Relaxed structures: WS2

Shear strain was applied to WS2 between [1-100] and [0001]. The strain is the decrease of the right angle between them, in hundredths of a radian. Only the atoms relaxed in the strained cells.

WS2 (R3m), +1.2% shear strain between [1-100] and [0001], relaxed in PBE+D3(BJ) (GPAW):
{"group": "Cm", "cell": {"a": 5.467, "b": 3.156, "c": 6.282, "beta": 106.17}, "sites": [["S", "2a", 0.0823, 0.5, 0.7371], ["S", "2a", 0.2497, 0.5, 0.2587], ["W", "2a", 0.4993, 0.5, 0.998]]}

WS2 (R3m), +2.4% shear strain between [1-100] and [0001], relaxed in PBE+D3(BJ) (GPAW):
{"group": "Cm", "cell": {"a": 5.467, "b": 3.156, "c": 6.261, "beta": 105.54}, "sites": [["S", "2a", 0.0854, 0.5, 0.7371], ["S", "2a", 0.2465, 0.5, 0.2587], ["W", "2a", 0.4993, 0.5, 0.998]]}

WS2 (R3m), +3.6% shear strain between [1-100] and [0001], relaxed in PBE+D3(BJ) (GPAW):
{"group": "Cm", "cell": {"a": 5.468, "b": 3.156, "c": 6.241, "beta": 104.91}, "sites": [["S", "2a", 0.0886, 0.5, 0.7371], ["S", "2a", 0.2434, 0.5, 0.2587], ["W", "2a", 0.4993, 0.5, 0.998]]}
